Orthorhombic ZrNi2Cu5Al5 from first principles

The starting structure is that of ZrCu7Al5 (Imm2), with the Cu on one of its sites replaced by Ni.

Method
VASP relaxed the atoms and the lattice in PBE, with PBE PAW potentials (Al, Ni_pv, Cu, Zr_sv), a 520 eV cutoff, Gaussian smearing of 0.1 eV and 6×6×6 k-points along the computed cell's own vectors. The spins are collinear and spin–orbit coupling is left out, so no moment has an orbital part. An atom's moment is the part within a sphere round it, so the atoms' moments needn't add up to the cell's.

Computing times, on virtual CPUs of a shared Intel Xeon server
Method | k-points | Work | Runs | Total CPU time
PBE (VASP) | 6×6×6 | 1 cell of 13 atoms, relaxed | 6 | 4.4 h
A total includes any relaxation, mostly from another method's geometry, and further runs for band edges, spin states, other properties or references, whose cells and meshes can differ.

The PBE formation energy is against the pure elements, each relaxed by the same method, and has no fitted corrections. In a test on known compounds, such values lay typically 0.05 eV per atom from measured enthalpies, and over 0.18 in one case of ten. It doesn't show whether the crystal is stable against other compounds.

Structure
The crystal is orthorhombic (Imm2). Its 13-atom cell in fractional coordinates:
a, b, c = 6.514, 6.514, 6.514 Å; α, β, γ = 135.96°, 99.25°, 96.92°
Al 0.1532 0.6532 0.5
Al 0.8468 0.3468 0.5
Al 0.1624 0.005 0.1575
Al 0.8475 0.005 0.8425
Al 0.6739 0.6739 0
Ni 0.7398 0.5009 0.2388
Ni 0.2621 0.5009 0.7612
Cu 0.5047 0.0022 0.0015
Cu 0.5047 0.5033 0.5025
Cu 0.0008 0.0022 0.4975
Cu 0.0008 0.5033 0.9985
Cu 0.3086 0.3086 0
Zr 0.492 0.992 0.5

Spin moments in μB, in the same order of atoms:
PBE: 0.00 0.00 0.00 0.00 0.00 0.00 0.00 0.00 0.00 0.00 0.00 0.00 0.00

Results
Property | Method and value
Net spin moment of the 13-atom cell | PBE gives 0.00 μB
Formation energy | PBE gives −0.357 eV/atom
Volume | PBE gives 13.70 Å³ per atom

In PBE the state given has no atom with a moment of 0.1 μB or more, and no gap or one of under 0.1 eV. Its spins started with sizes of 1.5 μB on Ni. The crystal was first relaxed from a start with parallel spins, and two other patterns of signs were then tried at that geometry. Both ended with much the same moments as the first. An order that wasn't tried may lie lower. The relaxation kept the symmetry of the atoms and their starting spins. Any distortions of under 0.02 Å were then averaged out.